Computed properties of V7Cr (I4/mmm)

The starting structure is a calculated one from the Alexandria database (agm005547759).

The geometry is from r2SCAN (our DFT code, 500 eV cutoff) under symmetry constraints. Values from the hybrid HSE06 (our DFT code), PBEsol (our DFT code) and the machine-learned potential MACE-MPA-0 follow a separate relaxation.

Computing times, on virtual CPUs of a shared AMD EPYC server
Method | k-points | One run
r2SCAN (our DFT code) | 10×10×10 | 58 s on 1 CPU
r2SCAN (VASP) | 10×10×10 | not given
PBEsol (our DFT code) | 10×10×10 | 52 s on 1 CPU
r2SCAN-L (VASP) | 10×10×10 | not given
r2SCAN+rVV10 (our DFT code) | 10×10×10 | 44 s on 1 CPU
HSE06 (our DFT code) | 8×8×8 | 37 s on 8 CPUs
HSE12s (our DFT code) | 8×8×8 | 56 s on 8 CPUs
MACE-MPA-0 | n/a | under 1 s on 1 CPU
PBEsol+DMFT (w2dynamics) | 8×8×8 | not given
One run is the wall time to compute the 8-atom cell from scratch, at fixed geometry with those k-points, plus any analysis of its bands, orbitals and charges, which differs between methods. DMFT's k-points and times are for primitive cells, which can have fewer atoms, and one run covers its bands and all the iterations of its loop.

r2SCAN: This metal's shear constants change too much with the k-mesh or smearing to give. The properties listed below are for a state with no moment on Cr. HSE06 tends to make a metal's bands too wide and its moments too large, so a GGA is often nearer to measurement. The density of states is a broadened average over interpolated bands, and can be 20% or more from the value at the Fermi level itself.

The crystal is tetragonal (I4/mmm). Its primitive cell in fractional coordinates:
a, b, c = 4.181, 4.181, 6.634 Å; α, β, γ = 108.37°, 71.63°, 90°
V 0 0 0
V 0.2487 0.7513 0.5027
V 0.7513 0.2487 0.4973
V 0.6221 0.8779 0.7557
V 0.3779 0.1221 0.2443
V 0.1221 0.3779 0.7557
V 0.8779 0.6221 0.2443
Cr 0.5 0.5 0

Property | r2SCAN | HSE06 | PBEsol | MACE-MPA-0
Formation energy (eV/atom) | 0.017 | 0.114 | −0.019 | −0.024
Volume per atom (Å³) | 12.98 | 12.75 | 12.68 | 13.02
Bulk modulus (GPa) | 201 | n/a | 206 | 208
Density of states at E_F (states/eV per atom) | 1.53 | 1.18 | 1.56 | n/a
Highest phonon at Γ (cm⁻¹) | n/a | n/a | 286 | 294

It has no band gap in r2SCAN, and the states at the Fermi level are mainly V d. It has none in HSE06 or HSE12s either. Dynamical mean-field theory (PBEsol+DMFT in w2dynamics; U = 4.5 eV and J = 0.7 eV on Cr d; U = 4.9 eV and J = 0.64 eV on V d) describes the paramagnet at 600 K. Such results depend on U and J. The paramagnet is a Fermi liquid. It has a mass enhancement of 1.3 and no large unscreened d moment.

At 0 K, PBEsol finds no imaginary vibration at the zone centre.